Relaxed structures: Ta2NbN3

Biaxial strain was applied to Ta2NbN3 in the (0001) plane. Positive strain is tensile. The atoms and the rest of the lattice relaxed, so that the only stress is the imposed one.

Ta2NbN3 (P-6), -1% biaxial strain in the (0001) plane, relaxed in PBEsol (VASP):
{"group": "P-6", "cell": {"a": 5.135, "c": 2.911}, "sites": [["N", "3j", 0.0021, 0.3945, 0], ["Nb", "1f", "2/3", "1/3", 0.5], ["Ta", "1a", 0, 0, 0], ["Ta", "1d", "1/3", "2/3", 0.5]]}

Ta2NbN3 (P-6), -0.5% biaxial strain in the (0001) plane, relaxed in PBEsol (VASP):
{"group": "P-6", "cell": {"a": 5.161, "c": 2.903}, "sites": [["N", "3j", 0.0023, 0.3938, 0], ["Nb", "1f", "2/3", "1/3", 0.5], ["Ta", "1a", 0, 0, 0], ["Ta", "1d", "1/3", "2/3", 0.5]]}

Ta2NbN3 (P-6), +0.5% biaxial strain in the (0001) plane, relaxed in PBEsol (VASP):
{"group": "P-6", "cell": {"a": 5.213, "c": 2.89}, "sites": [["N", "3j", 0.0026, 0.3925, 0], ["Nb", "1f", "2/3", "1/3", 0.5], ["Ta", "1a", 0, 0, 0], ["Ta", "1d", "1/3", "2/3", 0.5]]}

Ta2NbN3 (P-6), +1% biaxial strain in the (0001) plane, relaxed in PBEsol (VASP):
{"group": "P-6", "cell": {"a": 5.239, "c": 2.883}, "sites": [["N", "3j", 0.0028, 0.3919, 0], ["Nb", "1f", "2/3", "1/3", 0.5], ["Ta", "1a", 0, 0, 0], ["Ta", "1d", "1/3", "2/3", 0.5]]}

Ta2NbN3 (P-6), +1% biaxial strain in the (0001) plane, other dimensions held, relaxed in PBEsol (VASP):
{"group": "P-6", "cell": {"a": 5.239, "c": 2.896}, "sites": [["N", "3j", 0.0028, 0.392, 0], ["Nb", "1f", "2/3", "1/3", 0.5], ["Ta", "1a", 0, 0, 0], ["Ta", "1d", "1/3", "2/3", 0.5]]}
